Relaxed structures: La3Ni2O6

Hydrostatic pressure was applied to La3Ni2O6. The atoms and the lattice relaxed at each pressure.

La3Ni2O6 (I4/mmm), relaxed in BEEF-vdW (VASP):
{"group": "I4/mmm", "cell": {"a": 3.989, "c": 19.607}, "sites": [["La", "2a", 0, 0, 0], ["La", "4e", 0, 0, 0.1842], ["Ni", "4e", 0, 0, 0.4185], ["O", "4d", 0, 0.5, 0.25], ["O", "8g", 0, 0.5, 0.0836]]}

La3Ni2O6 (I4/mmm), at 2 GPa, relaxed in r2SCAN (VASP):
{"group": "I4/mmm", "cell": {"a": 3.918, "c": 19.387}, "sites": [["La", "2a", 0, 0, 0], ["La", "4e", 0, 0, 0.1835], ["Ni", "4e", 0, 0, 0.4177], ["O", "4d", 0, 0.5, 0.25], ["O", "8g", 0, 0.5, 0.0837]]}

La3Ni2O6 (I4/mmm), at 2 GPa, relaxed in PBEsol (VASP):
{"group": "I4/mmm", "cell": {"a": 3.884, "c": 19.234}, "sites": [["La", "2a", 0, 0, 0], ["La", "4e", 0, 0, 0.1833], ["Ni", "4e", 0, 0, 0.421], ["O", "4d", 0, 0.5, 0.25], ["O", "8g", 0, 0.5, 0.0842]]}

La3Ni2O6 (I4/mmm), at 2 GPa, relaxed in BEEF-vdW (VASP):
{"group": "I4/mmm", "cell": {"a": 3.972, "c": 19.478}, "sites": [["La", "2a", 0, 0, 0], ["La", "4e", 0, 0, 0.1839], ["Ni", "4e", 0, 0, 0.4185], ["O", "4d", 0, 0.5, 0.25], ["O", "8g", 0, 0.5, 0.0838]]}

La3Ni2O6 (I4/mmm), at 4 GPa, relaxed in r2SCAN (VASP):
{"group": "I4/mmm", "cell": {"a": 3.904, "c": 19.281}, "sites": [["La", "2a", 0, 0, 0], ["La", "4e", 0, 0, 0.1833], ["Ni", "4e", 0, 0, 0.4177], ["O", "4d", 0, 0.5, 0.25], ["O", "8g", 0, 0.5, 0.0838]]}

La3Ni2O6 (I4/mmm), at 4 GPa, relaxed in PBEsol (VASP):
{"group": "I4/mmm", "cell": {"a": 3.871, "c": 19.13}, "sites": [["La", "2a", 0, 0, 0], ["La", "4e", 0, 0, 0.1831], ["Ni", "4e", 0, 0, 0.4209], ["O", "4d", 0, 0.5, 0.25], ["O", "8g", 0, 0.5, 0.0843]]}

La3Ni2O6 (I4/mmm), at 4 GPa, relaxed in BEEF-vdW (VASP):
{"group": "I4/mmm", "cell": {"a": 3.956, "c": 19.36}, "sites": [["La", "2a", 0, 0, 0], ["La", "4e", 0, 0, 0.1837], ["Ni", "4e", 0, 0, 0.4185], ["O", "4d", 0, 0.5, 0.25], ["O", "8g", 0, 0.5, 0.0839]]}

La3Ni2O6 (I4/mmm), at 8 GPa, relaxed in r2SCAN (VASP):
{"group": "I4/mmm", "cell": {"a": 3.88, "c": 19.083}, "sites": [["La", "2a", 0, 0, 0], ["La", "4e", 0, 0, 0.183], ["Ni", "4e", 0, 0, 0.4176], ["O", "4d", 0, 0.5, 0.25], ["O", "8g", 0, 0.5, 0.0841]]}

La3Ni2O6 (I4/mmm), at 8 GPa, relaxed in PBEsol (VASP):
{"group": "I4/mmm", "cell": {"a": 3.847, "c": 18.938}, "sites": [["La", "2a", 0, 0, 0], ["La", "4e", 0, 0, 0.1827], ["Ni", "4e", 0, 0, 0.4208], ["O", "4d", 0, 0.5, 0.25], ["O", "8g", 0, 0.5, 0.0846]]}

La3Ni2O6 (I4/mmm), at 8 GPa, relaxed in BEEF-vdW (VASP):
{"group": "I4/mmm", "cell": {"a": 3.928, "c": 19.141}, "sites": [["La", "2a", 0, 0, 0], ["La", "4e", 0, 0, 0.1833], ["Ni", "4e", 0, 0, 0.4184], ["O", "4d", 0, 0.5, 0.25], ["O", "8g", 0, 0.5, 0.0842]]}
